Relaxed structures: Ta4Pt

In Ta4Pt, a fraction x of the Ta atoms was replaced by Nb. Every composition used one cell of 5 atoms with 4 of these sites, and the atoms and the lattice relaxed.

Ta4Pt (I4/m), relaxed in OFR2 (VASP):
{"group": "I4/m", "cell": {"a": 7.106, "c": 3.398}, "sites": [["Pt", "2a", 0, 0, 0], ["Ta", "8h", 0.1018, 0.6977, 0.5]]}

Ta4Pt (I4/m), relaxed in r2SCAN+SOC (our DFT code):
{"group": "I4/m", "cell": {"a": 7.131, "c": 3.412}, "sites": [["Pt", "2a", 0, 0, 0], ["Ta", "8h", 0.1015, 0.6982, 0.5]]}

Ta4Pt (I4/m), relaxed in HSE12s (our DFT code):
{"group": "I4/m", "cell": {"a": 7.123, "c": 3.42}, "sites": [["Pt", "2a", 0, 0, 0], ["Ta", "8h", 0.1013, 0.6978, 0.5]]}

Ta3NbPt (Cm), relaxed in PBEsol (our DFT code):
{"group": "Cm", "cell": {"a": 10.029, "b": 3.385, "c": 7.069, "beta": 134.76}, "sites": [["Nb", "2a", 0.1965, 0, 0.7991], ["Pt", "2a", 0.0009, 0, 0.0019], ["Ta", "2a", 0.1037, 0.5, 0.4069], ["Ta", "2a", 0.3004, 0.5, 0.1967], ["Ta", "2a", 0.3986, 0, 0.5955]]}

Ta2Nb2Pt (Cm), relaxed in PBEsol (our DFT code):
{"group": "Cm", "cell": {"a": 10.033, "b": 3.379, "c": 7.094, "beta": 134.96}, "sites": [["Nb", "2a", 0.3042, 0.5, 0.4062], ["Nb", "2a", 0.3958, 0, 0.2003], ["Pt", "2a", 0.498, 0.5, 0.9979], ["Ta", "2a", 0.1032, 0.5, 0.8021], ["Ta", "2a", 0.1988, 0, 0.5936]]}

Ta2Nb2Pt (Cm), relaxed in OFR2 (VASP):
{"group": "Cm", "cell": {"a": 10.056, "b": 3.382, "c": 7.11, "beta": 134.95}, "sites": [["Nb", "2a", 0.3039, 0.5, 0.4056], ["Nb", "2a", 0.3961, 0, 0.2004], ["Pt", "2a", 0.4982, 0.5, 0.998], ["Ta", "2a", 0.1029, 0.5, 0.8018], ["Ta", "2a", 0.199, 0, 0.5941]]}

Ta2Nb2Pt (Cm), relaxed in r2SCAN+SOC (our DFT code):
{"group": "Cm", "cell": {"a": 10.099, "b": 3.402, "c": 7.14, "beta": 134.95}, "sites": [["Nb", "2a", 0.3038, 0.5, 0.4053], ["Nb", "2a", 0.3964, 0, 0.2005], ["Pt", "2a", 0.4977, 0.5, 0.9971], ["Ta", "2a", 0.1025, 0.5, 0.802], ["Ta", "2a", 0.1996, 0, 0.595]]}

Ta2Nb2Pt (Cm), relaxed in HSE12s (our DFT code):
{"group": "Cm", "cell": {"a": 10.072, "b": 3.402, "c": 7.12, "beta": 134.95}, "sites": [["Nb", "2a", 0.3043, 0.5, 0.4047], ["Nb", "2a", 0.3967, 0, 0.2019], ["Pt", "2a", 0.498, 0.5, 0.9982], ["Ta", "2a", 0.1023, 0.5, 0.8016], ["Ta", "2a", 0.1986, 0, 0.5936]]}

Ta2Nb2Pt (Cm), relaxed in HSE06 (our DFT code):
{"group": "Cm", "cell": {"a": 10.074, "b": 3.406, "c": 7.122, "beta": 134.95}, "sites": [["Nb", "2a", 0.3046, 0.5, 0.4052], ["Nb", "2a", 0.3965, 0, 0.2019], ["Pt", "2a", 0.4979, 0.5, 0.9982], ["Ta", "2a", 0.1024, 0.5, 0.8013], ["Ta", "2a", 0.1985, 0, 0.5934]]}

TaNb3Pt (Cm), relaxed in PBEsol (our DFT code):
{"group": "Cm", "cell": {"a": 10.031, "b": 3.374, "c": 7.075, "beta": 134.78}, "sites": [["Nb", "2a", 0.1038, 0.5, 0.799], ["Nb", "2a", 0.1974, 0, 0.5935], ["Nb", "2a", 0.3028, 0.5, 0.4086], ["Pt", "2a", 0.0009, 0, 0.0021], ["Ta", "2a", 0.3951, 0, 0.1967]]}

Nb4Pt (I4/m), relaxed in PBEsol (our DFT code):
{"group": "I4/m", "cell": {"a": 7.097, "c": 3.37}, "sites": [["Nb", "8h", 0.1056, 0.6968, 0.5], ["Pt", "2a", 0, 0, 0]]}

Nb4Pt (I4/m), relaxed in r2SCAN+SOC (our DFT code):
{"group": "I4/m", "cell": {"a": 7.153, "c": 3.397}, "sites": [["Nb", "8h", 0.105, 0.6973, 0.5], ["Pt", "2a", 0, 0, 0]]}

Nb4Pt (I4/m), relaxed in HSE12s (our DFT code):
{"group": "I4/m", "cell": {"a": 7.122, "c": 3.386}, "sites": [["Nb", "8h", 0.1046, 0.6966, 0.5], ["Pt", "2a", 0, 0, 0]]}
